Relaxed structures: MgSiO3

In MgSiO3, every Si atom was replaced by Ti or Sn. Each began in the structure of MgSiO3, and the atoms and the lattice relaxed within its symmetry.

MgSiO3 (Cmcm), relaxed in LDA (VASP):
{"group": "Cmcm", "cell": {"a": 2.673, "b": 9.017, "c": 6.613}, "sites": [["Mg", "4c", 0, 0.2592, 0.75], ["O", "4c", 0, 0.0734, 0.25], ["O", "8f", 0, 0.3726, 0.0562], ["Si", "4a", 0, 0, 0]]}

MgSiO3 (Cmcm), relaxed in TM (VASP):
{"group": "Cmcm", "cell": {"a": 2.69, "b": 9.092, "c": 6.666}, "sites": [["Mg", "4c", 0, 0.2594, 0.75], ["O", "4c", 0, 0.0728, 0.25], ["O", "8f", 0, 0.3725, 0.0557], ["Si", "4a", 0, 0, 0]]}

MgTiO3 (Cmcm), unstable to distortion according to a learned potential, relaxed in LDA (VASP):
{"group": "Cmcm", "cell": {"a": 2.838, "b": 9.237, "c": 7.116}, "sites": [["Mg", "4c", 0, 0.2554, 0.75], ["O", "4c", 0, 0.0897, 0.25], ["O", "8f", 0, 0.3679, 0.072], ["Ti", "4a", 0, 0, 0]]}

MgTiO3 (Cmcm), unstable to distortion according to a learned potential, relaxed in TM (VASP):
{"group": "Cmcm", "cell": {"a": 2.875, "b": 9.359, "c": 7.208}, "sites": [["Mg", "4c", 0, 0.2559, 0.75], ["O", "4c", 0, 0.0899, 0.25], ["O", "8f", 0, 0.3675, 0.0713], ["Ti", "4a", 0, 0, 0]]}

MgSnO3 (Cmcm), unstable to distortion according to a learned potential, relaxed in LDA (VASP):
{"group": "Cmcm", "cell": {"a": 2.979, "b": 9.703, "c": 7.322}, "sites": [["Mg", "4c", 0, 0.2581, 0.75], ["O", "4c", 0, 0.0994, 0.25], ["O", "8f", 0, 0.3616, 0.0694], ["Sn", "4a", 0, 0, 0]]}

MgSnO3 (Cmcm), unstable to distortion according to a learned potential, relaxed in TM (VASP):
{"group": "Cmcm", "cell": {"a": 3.002, "b": 9.791, "c": 7.397}, "sites": [["Mg", "4c", 0, 0.2581, 0.75], ["O", "4c", 0, 0.0989, 0.25], ["O", "8f", 0, 0.3613, 0.0691], ["Sn", "4a", 0, 0, 0]]}

MgTiO3 (Cmcm), held on the lattice of MgSiO3, relaxed in HSE06 (our DFT code):
{"group": "Cmcm", "cell": {"a": 2.679, "b": 9.085, "c": 6.646}, "sites": [["Mg", "4c", 0, 0.2535, 0.75], ["O", "4c", 0, 0.0915, 0.25], ["O", "8f", 0, 0.3634, 0.0711], ["Ti", "4a", 0, 0, 0]]}

MgTiO3 (Cmcm), held on the lattice of MgSiO3, relaxed in LDA (VASP):
{"group": "Cmcm", "cell": {"a": 2.673, "b": 9.017, "c": 6.613}, "sites": [["Mg", "4c", 0, 0.253, 0.75], ["O", "4c", 0, 0.0925, 0.25], ["O", "8f", 0, 0.3618, 0.0723], ["Ti", "4a", 0, 0, 0]]}

MgTiO3 (Cmcm), held on the lattice of MgSiO3, relaxed in TM (VASP):
{"group": "Cmcm", "cell": {"a": 2.69, "b": 9.092, "c": 6.666}, "sites": [["Mg", "4c", 0, 0.253, 0.75], ["O", "4c", 0, 0.0926, 0.25], ["O", "8f", 0, 0.361, 0.0719], ["Ti", "4a", 0, 0, 0]]}
